Tetragonal WNi6Sn from first principles

This crystal was modelled from TaPt6Sn (P4/mmm) by replacing Pt by Ni, then replacing Ta by W.

Method
We optimised the atoms and lattice with plane-wave r2SCAN, keeping the symmetry. For comparison we relaxed it with the hybrid HSE06, PBEsol and the machine-learned potential PET-OMat-S.

Computing times, on virtual CPUs of a shared Intel Xeon server
Method | k-points | One run
r2SCAN | 11×11×5 | 64 s on 1 CPU
PBEsol | 11×11×5 | 67 s on 1 CPU
r2SCAN (second run) | 11×11×5 | 50 s on 1 CPU
HSE06 | 9×9×4 | 65 s on 6 CPUs
HISS | 9×9×4 | 56 s on 6 CPUs
PET-OMat-S | n/a | under 1 s on 1 CPU
One run is the wall time to compute the 8-atom cell from scratch, at fixed geometry with those k-points, plus any analysis of its bands, orbitals and charges, which differs between methods.

The properties listed below are for a state with no moment on Ni. HSE06 tends to make a metal's bands too wide and its moments too large, so a GGA is often nearer to measurement. The density of states is a broadened average over interpolated bands, and can be 20% or more from the value at the Fermi level itself.

Structure
Tetragonal, P4/mmm (No. 123), with a = 3.639 Å, c = 7.324 Å
Sn 1b (0, 0, 1/2)
W 1a (0, 0, 0)
Ni 1c (1/2, 1/2, 0), 1d (1/2, 1/2, 1/2), 4i (0, 1/2, 0.235)

Stability
At 0 K, r2SCAN finds no imaginary vibration at the zone centre.

Properties
Property | r2SCAN | HSE06 | PBEsol | PET-OMat-S
Formation energy (eV/atom) | −0.057 | −0.007 | −0.143 | −0.106
Volume per atom (Å³) | 12.12 | 12.08 | 12.02 | 12.47
Bulk modulus (GPa) | n/a | 208 | 218 | 189
Density of states at E_F (states/eV per atom) | 0.91 | 0.55 | 0.95 | n/a
Shear modulus (GPa) | n/a | 51 | 84 | 71
Debye temperature from elasticity (K) | n/a | 311 | 398 | 368
Highest phonon at Γ (cm⁻¹) | 265 | 267 | 267 | 254

It has no band gap in r2SCAN, and the states at the Fermi level are mainly Ni d. It has none in HSE06 or HISS either.